Relaxed structures: Ti3W4

Films of Ti3W4 with (0001) faces were cut to different thicknesses. Each has the bulk's composition, and bare surfaces. Indices refer to the conventional cell of the ordered crystal (R-3m). On the cubic axes of the simpler crystal in which Ti and W aren't told apart, (0001) is of the type {111}. The in-plane lattice was held at the bulk's, and all atoms relaxed.

Ti3W4 (R-3m), relaxed in PBEsol (our DFT code):
{"group": "R-3m", "cell": {"a": 4.473, "c": 19.01}, "sites": [["Ti", "3b", 0, 0, 0.5], ["Ti", "6c", 0, 0, 0.2141], ["W", "6c", 0, 0, 0.0701], ["W", "6c", 0, 0, 0.3585]]}

Ti3W4 (R-3m), relaxed in BEEF-vdW (VASP):
{"group": "R-3m", "cell": {"a": 4.519, "c": 19.289}, "sites": [["Ti", "3b", 0, 0, 0.5], ["Ti", "6c", 0, 0, 0.2141], ["W", "6c", 0, 0, 0.0702], ["W", "6c", 0, 0, 0.3584]]}

Ti3W4 (R-3m), relaxed in r2SCAN+SOC (our DFT code):
{"group": "R-3m", "cell": {"a": 4.498, "c": 19.216}, "sites": [["Ti", "3b", 0, 0, 0.5], ["Ti", "6c", 0, 0, 0.214], ["W", "6c", 0, 0, 0.0697], ["W", "6c", 0, 0, 0.3582]]}

The (0001) surface of Ti3W4 (R-3m), 6.3 Å film, relaxed in r2SCAN (our DFT code):
7
Lattice="4.4976 0 0 -2.2488 3.8951 0 0 0 18.3807" pbc="T T F"
W 2.249 1.298 6.732
W 0 0 7.42
Ti 0 2.597 8.152
Ti 2.249 1.298 9.19
Ti 0 0 10.229
W 0 2.597 10.96
W 2.249 1.298 11.649

The (0001) surface of Ti3W4 (R-3m), 6.3 Å film, relaxed in PBEsol (our DFT code):
7
Lattice="4.4733 0 0 -2.2367 3.874 0 0 0 18.3807" pbc="T T F"
W 2.237 1.291 6.76
W 0 0 7.43
Ti 0 2.583 8.166
Ti 2.237 1.291 9.19
Ti 0 0 10.214
W 0 2.583 10.951
W 2.237 1.291 11.621

The (0001) surface of Ti3W4 (R-3m), 6.3 Å film, relaxed in BEEF-vdW (VASP):
7
Lattice="4.5185 0 0 -2.2592 3.9131 0 0 0 18.3807" pbc="T T F"
W 2.259 1.304 6.709
W 0 0 7.416
Ti 0 2.609 8.161
Ti 2.259 1.304 9.19
Ti 0 0 10.219
W 0 2.609 10.964
W 2.259 1.304 11.672

The (0001) surface of Ti3W4 (R-3m), 6.3 Å film, relaxed in r2SCAN+SOC (our DFT code):
7
Lattice="4.4983 0 0 -2.2492 3.8957 0 0 0 18.3807" pbc="T T F"
W 2.249 1.299 6.73
W 0 0 7.42
Ti 0 2.597 8.148
Ti 2.249 1.299 9.19
Ti 0 0 10.233
W 0 2.597 10.961
W 2.249 1.299 11.651

The (0001) surface of Ti3W4 (R-3m), 12.7 Å film, relaxed in r2SCAN (our DFT code):
14
Lattice="4.4976 0 0 -2.2488 3.8951 0 0 0 24.717" pbc="T T F"
W 2.249 1.298 6.705
W 0 0 7.387
Ti 0 2.597 8.13
Ti 2.249 1.298 9.16
Ti 0 0 10.091
W 0 2.597 11.013
W 2.249 1.298 11.879
W 0 0 12.838
W 0 2.597 13.704
Ti 2.249 1.298 14.626
Ti 0 0 15.557
Ti 0 2.597 16.587
W 2.249 1.298 17.33
W 0 0 18.012

The (0001) surface of Ti3W4 (R-3m), 12.7 Å film, relaxed in PBEsol (our DFT code):
14
Lattice="4.4733 0 0 -2.2367 3.874 0 0 0 24.717" pbc="T T F"
W 2.237 1.291 6.755
W 0 0 7.424
Ti 0 2.583 8.161
Ti 2.237 1.291 9.201
Ti 0 0 10.107
W 0 2.583 11.016
W 2.237 1.291 11.883
W 0 0 12.834
W 0 2.583 13.701
Ti 2.237 1.291 14.61
Ti 0 0 15.516
Ti 0 2.583 16.556
W 2.237 1.291 17.293
W 0 0 17.962

The (0001) surface of Ti3W4 (R-3m), 12.7 Å film, relaxed in BEEF-vdW (VASP):
14
Lattice="4.5185 0 0 -2.2592 3.9131 0 0 0 24.717" pbc="T T F"
W 2.259 1.304 6.666
W 0 0 7.362
Ti 0 2.609 8.12
Ti 2.259 1.304 9.145
Ti 0 0 10.074
W 0 2.609 10.998
W 2.259 1.304 11.879
W 0 0 12.838
W 0 2.609 13.719
Ti 2.259 1.304 14.643
Ti 0 0 15.572
Ti 0 2.609 16.597
W 2.259 1.304 17.355
W 0 0 18.051

The (0001) surface of Ti3W4 (R-3m), 12.7 Å film, relaxed in r2SCAN+SOC (our DFT code):
14
Lattice="4.4983 0 0 -2.2492 3.8957 0 0 0 24.717" pbc="T T F"
W 2.249 1.299 6.701
W 0 0 7.387
Ti 0 2.597 8.129
Ti 2.249 1.299 9.161
Ti 0 0 10.091
W 0 2.597 11.014
W 2.249 1.299 11.882
W 0 0 12.835
W 0 2.597 13.703
Ti 2.249 1.299 14.626
Ti 0 0 15.556
Ti 0 2.597 16.588
W 2.249 1.299 17.33
W 0 0 18.016

The (0001) surface of Ti3W4 (R-3m), 19.0 Å film, relaxed in r2SCAN (our DFT code):
21
Lattice="4.4976 0 0 -2.2488 3.8951 0 0 0 31.0534" pbc="T T F"
W 2.249 1.298 6.685
W 0 0 7.356
Ti 0 2.597 8.112
Ti 2.249 1.298 9.138
Ti 0 0 10.07
W 0 2.597 10.971
W 2.249 1.298 11.844
W 0 0 12.808
W 0 2.597 13.656
Ti 2.249 1.298 14.634
Ti 0 0 15.527
Ti 0 2.597 16.419
W 2.249 1.298 17.397
W 0 0 18.246
W 0 2.597 19.209
W 2.249 1.298 20.082
Ti 0 0 20.983
Ti 0 2.597 21.915
Ti 2.249 1.298 22.942
W 0 0 23.698
W 0 2.597 24.368

The (0001) surface of Ti3W4 (R-3m), 19.0 Å film, relaxed in PBEsol (our DFT code):
21
Lattice="4.4733 0 0 -2.2367 3.874 0 0 0 31.0534" pbc="T T F"
W 2.237 1.291 6.766
W 0 0 7.425
Ti 0 2.583 8.171
Ti 2.237 1.291 9.211
Ti 0 0 10.116
W 0 2.583 11.005
W 2.237 1.291 11.881
W 0 0 12.832
W 0 2.583 13.678
Ti 2.237 1.291 14.645
Ti 0 0 15.527
Ti 0 2.583 16.408
W 2.237 1.291 17.375
W 0 0 18.221
W 0 2.583 19.173
W 2.237 1.291 20.048
Ti 0 0 20.937
Ti 0 2.583 21.843
Ti 2.237 1.291 22.883
W 0 0 23.628
W 0 2.583 24.288

The (0001) surface of Ti3W4 (R-3m), 19.0 Å film, relaxed in BEEF-vdW (VASP):
21
Lattice="4.5185 0 0 -2.2592 3.9131 0 0 0 31.0534" pbc="T T F"
W 2.259 1.304 6.625
W 0 0 7.311
Ti 0 2.609 8.077
Ti 2.259 1.304 9.104
Ti 0 0 10.032
W 0 2.609 10.936
W 2.259 1.304 11.826
W 0 0 12.79
W 0 2.609 13.65
Ti 2.259 1.304 14.632
Ti 0 0 15.527
Ti 0 2.609 16.422
W 2.259 1.304 17.404
W 0 0 18.263
W 0 2.609 19.227
W 2.259 1.304 20.117
Ti 0 0 21.021
Ti 0 2.609 21.95
Ti 2.259 1.304 22.976
W 0 0 23.742
W 0 2.609 24.428

The (0001) surface of Ti3W4 (R-3m), 19.0 Å film, relaxed in r2SCAN+SOC (our DFT code):
21
Lattice="4.4983 0 0 -2.2492 3.8957 0 0 0 31.0534" pbc="T T F"
W 2.249 1.299 6.681
W 0 0 7.355
Ti 0 2.597 8.108
Ti 2.249 1.299 9.14
Ti 0 0 10.069
W 0 2.597 10.971
W 2.249 1.299 11.848
W 0 0 12.804
W 0 2.597 13.655
Ti 2.249 1.299 14.635
Ti 0 0 15.527
Ti 0 2.597 16.418
W 2.249 1.299 17.398
W 0 0 18.25
W 0 2.597 19.205
W 2.249 1.299 20.082
Ti 0 0 20.984
Ti 0 2.597 21.914
Ti 2.249 1.299 22.945
W 0 0 23.699
W 0 2.597 24.373
